Relaxed structures: Mg2CdZnO4

One point defect at a time was put into strained Mg2CdZnO4: O vacancy (next to 3 Mg and 1 Zn); O vacancy (next to 1 Cd, 1 Mg and 2 Zn); Mg vacancy (site 2 of 2). The perfect cell has 32 atoms. Its lattice was held, and the atoms relaxed.

Mg2CdZnO4 (Pm), under +0.8% of biaxial strain in the (001) plane (on the ordered crystal's own axes), relaxed in PBEsol:
{"group": "Pm", "cell": {"a": 5.369, "b": 3.351, "c": 5.749, "beta": 90.37}, "sites": [["Cd", "1a", 0.9992, 0, 0.6623], ["Mg", "1a", 0.4979, 0, 0.3249], ["Mg", "1b", 0.9996, 0.5, 0.1681], ["O", "1a", 0.1274, 0, 0.3067], ["O", "1a", 0.5873, 0, 0.6661], ["O", "1b", 0.138, 0.5, 0.8576], ["O", "1b", 0.6267, 0.5, 0.1722], ["Zn", "1b", 0.5027, 0.5, 0.8421]]}

A neutral O vacancy (next to 3 Mg and 1 Zn) in Mg2CdZnO4 (Pm), under +0.8% of biaxial strain in the (001) plane (on the ordered crystal's own axes), 32-atom cell, relaxed in PBEsol:
31
Lattice="0 -5.3297 -5.7514 0 5.4088 -5.7462 6.7024 -5.3693 -0.0026" pbc="T T T"
O 0.01 0.737 -9.766
Mg 3.463 -2.675 -9.594
O 6.691 -7.486 -7.693
Cd 3.339 -5.392 -7.671
O 3.362 -2.117 -7.69
Cd 0.025 0.108 -7.692
Cd 3.326 0.108 -7.692
O 0.01 3.152 -7.669
Zn 5.028 -8.006 -6.673
Zn 1.676 -2.572 -6.7
Zn 5.026 -2.637 -6.67
O 5.014 -4.596 -6.581
O 1.676 -4.518 -6.626
O 1.676 0.836 -6.527
Zn 1.676 2.813 -6.467
Mg 1.676 -5.275 -4.857
O 5.06 -7.355 -4.77
Mg 5.025 -5.357 -4.799
O 1.676 -1.961 -4.78
O 4.994 -1.986 -4.768
Mg 1.676 0.04 -4.764
Mg 5.028 0.012 -4.797
O 3.341 -4.672 -4.019
O 6.687 -4.674 -3.966
O 3.366 0.695 -3.964
Mg 0.029 -2.677 -3.89
Mg 3.323 -2.677 -3.89
Mg 6.59 -2.715 -3.845
O 3.341 -2.257 -1.923
Cd 0.012 -0.062 -1.92
O 5.04 -4.635 -0.832

A neutral O vacancy (next to 1 Cd, 1 Mg and 2 Zn) in Mg2CdZnO4 (Pm), under +0.8% of biaxial strain in the (001) plane (on the ordered crystal's own axes), 32-atom cell, relaxed in PBEsol:
31
Lattice="0 -5.3297 -5.7514 0 5.4088 -5.7462 6.7024 -5.3693 -0.0026" pbc="T T T"
O 1.697 -1.912 -10.568
Mg 3.338 -2.615 -9.628
O 0 0.673 -9.614
Cd 3.348 -5.278 -7.669
O 3.346 -2.141 -7.666
Cd 3.354 0.091 -7.666
O 0 3.267 -7.656
Cd 0 -0.444 -7.623
Zn 5.038 -2.677 -6.714
Zn 1.665 2.692 -6.712
Zn 5.038 -7.906 -6.64
O 5.107 -4.629 -6.611
O 1.658 -4.489 -6.553
Zn 1.664 -2.537 -6.637
O 1.596 0.74 -6.609
Mg 1.671 -5.306 -4.766
Mg 5.044 -5.333 -4.792
O 5.005 -1.951 -4.82
Mg 1.658 0.036 -4.79
Mg 5.031 0.064 -4.764
O 5.04 -7.342 -4.718
O 1.662 -1.973 -4.716
Mg 0 2.726 -4.086
O 3.372 -4.647 -3.988
O 3.33 0.723 -3.986
O 0 0.771 -3.97
Mg 3.364 -2.655 -3.879
Mg 0 -2.732 -3.825
O 3.357 -2.181 -1.917
Cd 0 0.041 -1.929
O 5.045 -4.529 -0.805

A neutral Mg vacancy (site 2 of 2) in Mg2CdZnO4 (Pm), under +0.8% of biaxial strain in the (001) plane (on the ordered crystal's own axes), 32-atom cell, spin-polarized, relaxed in PBEsol:
31
Lattice="0 -5.3297 -5.7514 0 5.4088 -5.7462 6.7024 -5.3693 -0.0026" pbc="T T T"
O 1.882 -1.769 -10.67
O 0 0.912 -9.743
Mg 3.274 -2.657 -9.618
Cd 0 0.135 -7.759
Cd 3.354 -5.339 -7.69
O 3.346 -2.171 -7.676
Cd 3.349 0.03 -7.688
O 0 3.167 -7.613
O 0 -1.986 -7.325
Zn 5.001 -7.979 -6.653
Zn 1.701 -2.61 -6.651
O 5.017 -4.574 -6.566
O 1.686 -4.55 -6.599
Zn 5.033 -2.614 -6.633
O 1.685 0.796 -6.563
Zn 1.669 2.755 -6.63
O 4.821 -1.809 -4.921
O 4.907 -7.435 -4.788
Mg 4.971 -5.436 -4.821
Mg 1.665 -5.23 -4.773
O 1.795 -2.066 -4.785
Mg 1.732 -0.067 -4.819
Mg 5.037 0.139 -4.771
O 3.384 -4.661 -3.967
O 0 -0.115 -3.983
O 3.318 0.709 -3.964
Mg 3.428 -2.697 -3.869
Mg 0 -2.422 -3.896
O 3.356 -2.21 -1.927
Cd 0 0.022 -1.901
O 5.017 -4.589 -0.85
